Sc2SnN (Immm)

Sc2SnN was built from Sc2ZrN (Immm) by replacing Zr by Sn.

We optimised the atoms and lattice with plane-wave r2SCAN, keeping the symmetry. For comparison we relaxed it with the hybrid HSE06, PBEsol and the machine-learned potential PET-OMAD-S.

Computing times, on virtual CPUs of a shared Intel Xeon server
Method | k-points | One run
r2SCAN | 12×12×12 | 4 min on 1 CPU
PBEsol | 12×12×12 | 2.1 min on 1 CPU
HSE06 | 10×10×10 | 1.7 min on 8 CPUs
PET-OMAD-S | n/a | under 1 s on 1 CPU
One run is the wall time to compute the 4-atom cell from scratch, at fixed geometry with those k-points, plus any analysis of its bands, orbitals and charges, which differs between methods.

The cell's proportions changed by 35% as it relaxed. A machine-learned potential finds that this structure, once disturbed, distorts and gains at least 160 meV per atom. The Fermi velocity is from interpolated bands, which at times puts it 10 to 20% too low. HSE06 tends to make a metal's bands too wide and its moments too large, so a GGA is often nearer to measurement. The density of states is a broadened average over interpolated bands, and can be 20% or more from the value at the Fermi level itself.

The crystal is orthorhombic (Immm). Its primitive cell in extended XYZ format, in Å:
4
Lattice="-3.0772 0 0 0 5.7354 0 1.5386 -2.8677 -4.5142" pbc="T T T"
N 0 2.868 0
Sc -1.539 2.868 -1.443
Sc 0 0 -3.072
Sn 0 0 0

Formation energy (eV/atom): r2SCAN gives −0.756, HSE06 gives −0.702, PBEsol gives −0.767, PET-OMAD-S gives −0.809
Volume per atom (Å³): r2SCAN gives 19.92, HSE06 gives 19.95, PBEsol gives 19.04, PET-OMAD-S gives 18.70
Density of states at E_F (states/eV per atom): r2SCAN gives 1.03, HSE06 gives 0.72, PBEsol gives 1.26
Highest phonon at Γ (cm⁻¹): r2SCAN gives 530, HSE06 gives 504, PBEsol gives 546, PET-OMAD-S gives 512
Mean Fermi velocity (10⁵ m/s): r2SCAN gives 2.7, HSE06 gives 3.5, PBEsol gives 2.3

It has no band gap in r2SCAN, and the states at the Fermi level are mainly Sc d. It has none in HSE06 either.

At 0 K, r2SCAN finds it unstable, with imaginary vibration at the zone centre (down to 41i cm⁻¹).